Relaxed structures: Y6Zn5Sn

One point defect at a time was put into Y6Zn5Sn: Y vacancy (next to 2 Sn, 6 Y and 6 Zn); B interstitial. The perfect cell has 24 atoms. Its lattice was held, and the atoms relaxed.

Y6Zn5Sn (Immm), relaxed in PBEsol:
{"group": "Immm", "cell": {"a": 5.022, "b": 7.119, "c": 15.098}, "sites": [["Sn", "2c", 0, 0, 0.5], ["Y", "4g", 0, 0.24, 0], ["Y", "8l", 0, 0.2551, 0.3297], ["Zn", "2b", 0, 0.5, 0.5], ["Zn", "4i", 0, 0, 0.1678], ["Zn", "4j", 0, 0.5, 0.1693]]}

A neutral Y vacancy (next to 2 Sn, 6 Y and 6 Zn) in Y6Zn5Sn (Immm), 24-atom cell, relaxed in PBEsol:
23
Lattice="5.0222 7.1192 0 5.0222 -7.1192 0 -2.5111 -3.5596 -7.549" pbc="T T T"
Zn 7.562 -3.326 -5.424
Zn 2.477 -7.348 -5.325
Y 5.004 1.821 -5.207
Y 5.047 -5.34 -5.022
Zn 2.459 -3.468 -4.972
Y 0.031 -1.778 -4.862
Zn 2.59 -0.121 -4.946
Y 5.004 -1.89 -4.831
Y 2.493 -5.45 -2.718
Y 2.542 1.782 -2.687
Zn 4.97 0.092 -2.577
Zn 5.101 3.438 -2.603
Y 7.558 -1.781 -2.527
Y 2.492 -1.738 -2.342
Zn 4.988 -3.788 -2.224
Zn 5.051 -6.885 -2.125
Sn 2.9 -3.85 0
Sn 7.203 -3.791 0
Y 5.077 -1.543 0
Zn 7.965 0.279 0
Zn 1.932 0.358 0
Y 5.022 1.786 0
Y 4.976 5.237 0

A neutral B interstitial in Y6Zn5Sn (Immm), 24-atom cell, relaxed in PBEsol:
25
Lattice="5.0222 7.1192 0 5.0222 -7.1192 0 -2.5111 -3.5596 -7.549" pbc="T T T"
Y 2.533 -8.975 -7.475
Y 2.547 -5.345 -7.483
Zn 5.11 -3.649 -7.509
Y 2.55 -1.927 -7.506
Sn 0.049 -0.063 -7.483
Sn 5.038 -0.054 -7.482
Y 2.538 1.776 -7.531
Zn -0.1 -3.6 -7.321
Y 5.069 -1.943 -4.981
Zn 2.543 -0.058 -5.001
Zn 2.576 3.481 -5.014
Zn 2.54 -7.181 -4.892
Y 5.066 -5.364 -4.936
Zn 2.561 -3.638 -4.933
Y 0.043 -1.832 -4.888
Y 5.064 1.749 -4.91
Zn 5.267 -0.111 -2.616
Y 2.616 -5.415 -2.497
Zn 5.091 -3.647 -2.519
Y 7.629 -1.886 -2.54
Y 2.566 -1.806 -2.523
Zn 0.005 -0.045 -2.492
Y 2.542 1.669 -2.515
Zn 5.111 3.512 -2.504
B 3.8 -0.071 -1.233

A neutral B interstitial in Y6Zn5Sn (Immm), 24-atom cell, relaxed in r2SCAN:
25
Lattice="5.0869 7.1949 0 5.0869 -7.1949 0 -2.5435 -3.5974 -7.6494" pbc="T T T"
Y 2.569 -9.073 -7.571
Y 2.573 -5.393 -7.59
Zn 5.177 -3.686 -7.61
Y 2.571 -1.947 -7.616
Sn 0.041 -0.053 -7.588
Sn 5.102 -0.066 -7.579
Y 2.572 1.791 -7.629
Zn -0.099 -3.641 -7.434
Zn 2.609 3.512 -5.066
Y 5.138 -5.425 -5.004
Zn 2.601 -3.675 -4.989
Y 5.133 -1.961 -5.046
Y 0.053 -1.848 -4.956
Zn 2.592 -0.056 -5.043
Y 5.132 1.766 -4.979
Zn 2.585 -7.256 -4.947
Zn 5.16 -3.689 -2.578
Y 7.718 -1.904 -2.579
Zn 5.309 -0.108 -2.642
Zn 5.172 3.552 -2.569
Y 2.645 -5.473 -2.532
Y 2.609 -1.82 -2.548
Zn 0.003 -0.048 -2.524
Y 2.58 1.674 -2.543
B 3.847 -0.071 -1.232
